Relaxed structures: Cd2HgMgTe4

In Cd2HgMgTe4, every Mg atom was replaced by Be or Sn. Each began in the structure of Cd2HgMgTe4, and the atoms and the lattice relaxed within its symmetry.

Cd2HgMgTe4 (Cm), relaxed in HSE06 (VASP):
{"group": "Cm", "cell": {"a": 15.318, "b": 4.629, "c": 8.003, "beta": 100.09}, "sites": [["Cd", "2a", 0.2507, 0.5, 0.2497], ["Cd", "2a", 0.4987, 0.5, 0.9991], ["Hg", "2a", 0.0005, 0.5, 0.5015], ["Mg", "2a", 0.2508, 0, 0.7506], ["Te", "2a", 0.062, 0.5, 0.187], ["Te", "2a", 0.0651, 0, 0.6891], ["Te", "2a", 0.3103, 0.5, 0.9322], ["Te", "2a", 0.312, 0, 0.4409]]}

Cd2HgMgTe4 (Cm), relaxed in PBEsol (VASP):
{"group": "Cm", "cell": {"a": 15.19, "b": 4.597, "c": 7.937, "beta": 100.13}, "sites": [["Cd", "2a", 0.2506, 0.5, 0.2496], ["Cd", "2a", 0.4991, 0.5, 0.9997], ["Hg", "2a", 0.0002, 0.5, 0.5009], ["Mg", "2a", 0.251, 0, 0.751], ["Te", "2a", 0.0623, 0.5, 0.1864], ["Te", "2a", 0.0643, 0, 0.6893], ["Te", "2a", 0.3111, 0.5, 0.9342], ["Te", "2a", 0.3116, 0, 0.439]]}

Cd2HgMgTe4 (Cm), relaxed in r2SCAN (VASP):
{"group": "Cm", "cell": {"a": 15.315, "b": 4.633, "c": 8.001, "beta": 100.12}, "sites": [["Cd", "2a", 0.2508, 0.5, 0.2494], ["Cd", "2a", 0.4986, 0.5, 0.9992], ["Hg", "2a", 0.0003, 0.5, 0.5014], ["Mg", "2a", 0.251, 0, 0.751], ["Te", "2a", 0.0621, 0.5, 0.1864], ["Te", "2a", 0.0654, 0, 0.6899], ["Te", "2a", 0.3103, 0.5, 0.9321], ["Te", "2a", 0.3114, 0, 0.4406]]}

Cd2HgMgTe4 (Cm), relaxed in LDA (SIESTA):
{"group": "Cm", "cell": {"a": 15.052, "b": 4.561, "c": 7.867, "beta": 100.15}, "sites": [["Cd", "2a", 0.2502, 0.5, 0.2476], ["Cd", "2a", 0.4997, 0.5, 0.0011], ["Hg", "2a", 0.0001, 0.5, 0.5024], ["Mg", "2a", 0.251, 0, 0.7503], ["Te", "2a", 0.0622, 0.5, 0.1875], ["Te", "2a", 0.0639, 0, 0.6901], ["Te", "2a", 0.3113, 0, 0.437], ["Te", "2a", 0.3116, 0.5, 0.934]]}

Cd2HgBeTe4 (Cm), relaxed in PBEsol (VASP):
{"group": "Cm", "cell": {"a": 14.707, "b": 4.417, "c": 7.712, "beta": 99.45}, "sites": [["Be", "2a", 0.2514, 0, 0.748], ["Cd", "2a", 0.2513, 0.5, 0.247], ["Cd", "2a", 0.4927, 0.5, 0.9874], ["Hg", "2a", 0.0024, 0.5, 0.5135], ["Te", "2a", 0.0582, 0.5, 0.1858], ["Te", "2a", 0.0841, 0, 0.6978], ["Te", "2a", 0.3003, 0.5, 0.9038], ["Te", "2a", 0.3097, 0, 0.4666]]}

Cd2HgBeTe4 (Cm), relaxed in r2SCAN (VASP):
{"group": "Cm", "cell": {"a": 14.849, "b": 4.457, "c": 7.791, "beta": 99.4}, "sites": [["Be", "2a", 0.2509, 0, 0.7465], ["Cd", "2a", 0.2511, 0.5, 0.2465], ["Cd", "2a", 0.4929, 0.5, 0.9881], ["Hg", "2a", 0.0024, 0.5, 0.5141], ["Te", "2a", 0.0581, 0.5, 0.1865], ["Te", "2a", 0.0841, 0, 0.698], ["Te", "2a", 0.3007, 0.5, 0.904], ["Te", "2a", 0.3097, 0, 0.4662]]}

Cd2HgSnTe4 (P1), relaxed in PBEsol (VASP):
8
Lattice="0.7277 -1.3437 7.3223 0.8314 3.1216 7.8476 -7.7556 -0.1834 0.5324" pbc="T T T"
Te -0.078 -0.32 2.634
Cd -5.263 0.116 4.14
Sn -1.04 1.72 4.632
Te -2.181 -0.807 6.421
Te -5.867 1.004 6.889
Cd 0.495 -1.095 7.206
Hg -3.234 1.297 8.046
Te -3.023 1.034 10.803

Cd2HgSnTe4 (P1), relaxed in r2SCAN (VASP):
8
Lattice="0.7849 -1.423 7.4724 0.8676 3.0968 7.973 -7.8762 -0.146 0.5036" pbc="T T T"
Te -0.078 -0.29 2.669
Cd -5.358 0.104 4.227
Te -2.106 -0.874 6.61
Te -5.876 0.912 7.017
Cd 0.591 -1.257 7.333
Hg -3.221 1.296 8.158
Te -3.081 0.979 10.961
Sn -0.355 0.413 12.081

Cd2HgSnTe4 (P1), relaxed in LDA (SIESTA):
8
Lattice="0.7115 -1.3447 7.2737 0.8112 3.0782 7.7874 -7.6938 -0.1784 0.5407" pbc="T T T"
Te -0.061 -0.349 2.594
Cd -5.218 0.095 4.151
Sn -1.036 1.669 4.575
Te -2.19 -0.815 6.387
Te -5.828 1.026 6.851
Cd 0.471 -1.048 7.161
Hg -3.218 1.263 7.997
Te -3.024 1.003 10.733
